BaSr3V2O8 (Cm)

The starting structure is that of Sr2CoO4 (Cm), with Co replaced by V, and the Sr on one of its sites replaced by Ba.

VASP relaxed the atoms and the lattice in PBE+U, with PBE PAW potentials (O, V_pv, Sr_sv, Ba_sv_GW), a 520 eV cutoff, Gaussian smearing of 0.05 eV, U = 3.25 eV on V d and 3×3×5 k-points along the computed cell's own vectors. r2SCAN was run once at that geometry, with no U, from the same starting spins. The spins are collinear and spin–orbit coupling is left out, so no moment has an orbital part. An atom's moment is the part within a sphere round it, so the atoms' moments needn't add up to the cell's. In a test, such moments on V to Ni lay typically 0.2 to 0.4 μB from measured ordered moments. In a test, a search of spin orders like the one below ended with antiparallel spins for three in four known antiferromagnets, and with parallel ones for seven in eight ferromagnets.

Computing times, on virtual CPUs of a shared server
Method | k-points | Work | Runs | Total CPU time
PBE+U (VASP) | 3×3×5 | 1 cell of 28 atoms, relaxed | 6 | 7.2 h
r2SCAN (VASP) | 3×3×5 | 1 cell of 28 atoms, fixed geometry | 1 | 2.1 h
A total includes any relaxation, mostly from another method's geometry, and further runs for band edges, spin states, other properties or references, whose cells and meshes can differ.

The PBE+U formation energy is against the pure elements, each relaxed by the same method but with no U on V. It includes the fitted corrections of Wang et al. (2021) that the Materials Project uses: −0.687 eV for each O and −1.700 eV for each V. In a test on known compounds, such values lay typically 0.05 eV per atom from measured enthalpies, and over 0.18 in one case of ten. It doesn't show whether the crystal is stable against other compounds.

The crystal is monoclinic, Cm (No. 8), with a = 12.459 Å, b = 12.789 Å, c = 5.587 Å, β = 116.6°. These and the sites are of the conventional cell, and the computed one has 28 atoms.

Element | Site | Position | Spin moment in PBE+U (μB) | Spin moment in r2SCAN (μB)
O | 4b | 0.2516, 0.1600, 0.7491 | −0.01 | −0.01
O | 4b | 0.4957, 0.3485, 0.0038 | −0.03 | −0.04
O | 4b | 0.2464, 0.3513, 0.2569 | 0.03 | 0.04
O | 4b | 0.0060, 0.3389, 0.5058 | 0.00 | 0.01
O | 2a | 0.8753, 0, 0.1315 | 0.00 | 0.00
O | 2a | 0.6179, 0, 0.3718 | −0.03 | −0.04
O | 2a | 0.3811, 0, 0.6194 | −0.03 | −0.03
O | 2a | 0.1226, 0, 0.8679 | 0.00 | 0.00
O | 2a | 0.8731, 0, 0.6281 | 0.00 | 0.00
O | 2a | 0.6251, 0, 0.8743 | 0.00 | 0.00
O | 2a | 0.3747, 0, 0.1054 | 0.03 | 0.04
O | 2a | 0.1294, 0, 0.3873 | 0.03 | 0.04
V | 2a | 0.5039, 0, 0.5046 | 0.97 | 0.90
V | 2a | 0.2496, 0, 0.7487 | −0.97 | −0.91
V | 2a | 0.9967, 0, 0.9950 | 0.96 | 0.87
V | 2a | 0.7508, 0, 0.2491 | −0.96 | −0.86
Sr | 4b | 0.2470, 0.3580, 0.7458 | 0.00 | 0.00
Sr | 4b | 0.4978, 0.1437, 0.9957 | 0.00 | 0.00
Sr | 4b | 0.0032, 0.1417, 0.5027 | 0.00 | 0.00
Ba | 4b | 0.2524, 0.1488, 0.2495 | 0.00 | 0.00

Property | Method and value
Net spin moment of the 28-atom cell | PBE+U gives 0.00 μB, r2SCAN gives 0.00 μB
Formation energy | PBE+U gives −2.987 eV/atom
Volume | PBE+U gives 14.21 Å³ per atom

In PBE+U the state given has antiparallel spins that cancel, and a gap at the computed k-points. Its spins started with sizes of 3 μB on V. The crystal was first relaxed from a start with parallel spins, and two other patterns of signs were then tried at that geometry. The lower lay 9 meV per atom of V below the first state, so it was relaxed in its turn and is the one given. The first had parallel spins, with a net moment of 4.00 μB for this cell. So small a difference leaves the true order open. The relaxation kept the symmetry of the atoms and their starting spins. Any distortions of under 0.02 Å were then averaged out.